Relaxed structures: LuOs2Si2

Films of LuOs2Si2 with (100) faces were cut to different thicknesses. Each has the bulk's composition, and bare surfaces. The in-plane lattice was held at the bulk's, and all atoms relaxed.

The (100) surface of LuOs2Si2 (I4/mmm), 4.1 Å film, relaxed in PBEsol (GPAW):
10
Lattice="9.5608 0 0 0 4.1007 0 0 0 15.0504" pbc="T T F"
Si 1.213 2.05 6.069
Si 8.347 2.05 6.069
Os 2.387 0 6.812
Os 7.174 0 6.812
Lu 4.78 2.05 6.898
Lu 0 0 8.152
Os 2.394 2.05 8.239
Os 7.167 2.05 8.239
Si 3.567 0 8.981
Si 5.994 0 8.981

The (100) surface of LuOs2Si2 (I4/mmm), 6.2 Å film, relaxed in PBEsol (GPAW):
15
Lattice="9.5608 0 0 0 4.1007 0 0 0 17.1007" pbc="T T F"
Si 1.239 2.05 6.417
Si 8.322 2.05 6.417
Os 2.425 0 6.544
Os 7.135 0 6.544
Lu 4.78 2.05 6.63
Lu 0 0 8.55
Si 3.581 0 8.55
Si 5.98 0 8.55
Os 2.348 2.05 8.55
Os 7.213 2.05 8.55
Lu 4.78 2.05 10.471
Os 2.425 0 10.557
Os 7.135 0 10.557
Si 1.239 2.05 10.683
Si 8.322 2.05 10.683

The (100) surface of LuOs2Si2 (I4/mmm), 8.2 Å film, relaxed in PBEsol (GPAW):
20
Lattice="9.5608 0 0 0 4.1007 0 0 0 19.1511" pbc="T T F"
Si 1.264 2.05 6.394
Si 8.296 2.05 6.394
Os 2.457 0 6.574
Os 7.104 0 6.574
Lu 4.78 2.05 6.606
Lu 0 0 8.457
Os 2.394 2.05 8.535
Os 7.167 2.05 8.535
Si 3.6 0 8.614
Si 5.96 0 8.614
Si 1.18 2.05 10.537
Si 8.381 2.05 10.537
Os 2.386 0 10.616
Os 7.175 0 10.616
Lu 4.78 2.05 10.694
Lu 0 0 12.545
Os 2.323 2.05 12.577
Os 7.237 2.05 12.577
Si 3.516 0 12.757
Si 6.045 0 12.757
